Relaxed structures: SnGeS4

In SnGeS4, every Ge atom was replaced by Si, Ti or Pb. Each began in the structure of SnGeS4, and the atoms and the lattice relaxed within its symmetry.

SnGeS4 (P3m1), relaxed in LDA (VASP):
{"group": "P3m1", "cell": {"a": 3.518, "c": 11.357}, "sites": [["Ge", "1a", 0, 0, 0.1256], ["S", "1a", 0, 0, 0.758], ["S", "1b", "1/3", "2/3", 0.006], ["S", "1b", "1/3", "2/3", 0.491], ["S", "1c", "2/3", "1/3", 0.2448], ["Sn", "1c", "2/3", "1/3", 0.6246]]}

SnSiS4 (P3m1), relaxed in PBE+D3(BJ) (GPAW):
{"group": "P3m1", "cell": {"a": 3.465, "c": 11.621}, "sites": [["S", "1a", 0, 0, 0.758], ["S", "1b", "1/3", "2/3", 0.0151], ["S", "1b", "1/3", "2/3", 0.492], ["S", "1c", "2/3", "1/3", 0.2349], ["Si", "1a", 0, 0, 0.1251], ["Sn", "1c", "2/3", "1/3", 0.625]]}

SnTiS4 (P3m1), relaxed in r2SCAN+D3(BJ) (VASP):
{"group": "P3m1", "cell": {"a": 3.544, "c": 11.732}, "sites": [["S", "1a", 0, 0, 0.7511], ["S", "1b", "1/3", "2/3", 0.0118], ["S", "1b", "1/3", "2/3", 0.4952], ["S", "1c", "2/3", "1/3", 0.2417], ["Sn", "1c", "2/3", "1/3", 0.6233], ["Ti", "1a", 0, 0, 0.127]]}

SnTiS4 (P3m1), relaxed in LDA (VASP):
{"group": "P3m1", "cell": {"a": 3.498, "c": 11.351}, "sites": [["S", "1a", 0, 0, 0.756], ["S", "1b", "1/3", "2/3", 0.0096], ["S", "1b", "1/3", "2/3", 0.4876], ["S", "1c", "2/3", "1/3", 0.2463], ["Sn", "1c", "2/3", "1/3", 0.622], ["Ti", "1a", 0, 0, 0.1284]]}

SnPbS4 (P3m1), relaxed in r2SCAN+D3(BJ) (VASP):
{"group": "P3m1", "cell": {"a": 3.731, "c": 11.791}, "sites": [["Pb", "1a", 0, 0, 0.1247], ["S", "1a", 0, 0, 0.7472], ["S", "1b", "1/3", "2/3", 0.5034], ["S", "1b", "1/3", "2/3", 0.9926], ["S", "1c", "2/3", "1/3", 0.2567], ["Sn", "1c", "2/3", "1/3", 0.6254]]}

SnPbS4 (P3m1), relaxed in PBE+D3(BJ) (GPAW):
{"group": "P3m1", "cell": {"a": 3.739, "c": 11.415}, "sites": [["Pb", "1a", 0, 0, 0.1245], ["S", "1a", 0, 0, 0.7529], ["S", "1b", "1/3", "2/3", 0.4984], ["S", "1b", "1/3", "2/3", 0.9867], ["S", "1c", "2/3", "1/3", 0.2617], ["Sn", "1c", "2/3", "1/3", 0.6259]]}

SnTiS4 (P3m1), held on the lattice of SnGeS4, relaxed in r2SCAN+D3(BJ) (VASP):
{"group": "P3m1", "cell": {"a": 3.535, "c": 11.824}, "sites": [["S", "1a", 0, 0, 0.7505], ["S", "1b", "1/3", "2/3", 0.0123], ["S", "1b", "1/3", "2/3", 0.4959], ["S", "1c", "2/3", "1/3", 0.2412], ["Sn", "1c", "2/3", "1/3", 0.6232], ["Ti", "1a", 0, 0, 0.127]]}

SnTiS4 (P3m1), held on the lattice of SnGeS4, relaxed in PBE+D3(BJ) (GPAW):
{"group": "P3m1", "cell": {"a": 3.54, "c": 11.555}, "sites": [["S", "1a", 0, 0, 0.7543], ["S", "1b", "1/3", "2/3", 0.0097], ["S", "1b", "1/3", "2/3", 0.491], ["S", "1c", "2/3", "1/3", 0.2446], ["Sn", "1c", "2/3", "1/3", 0.6228], ["Ti", "1a", 0, 0, 0.1275]]}
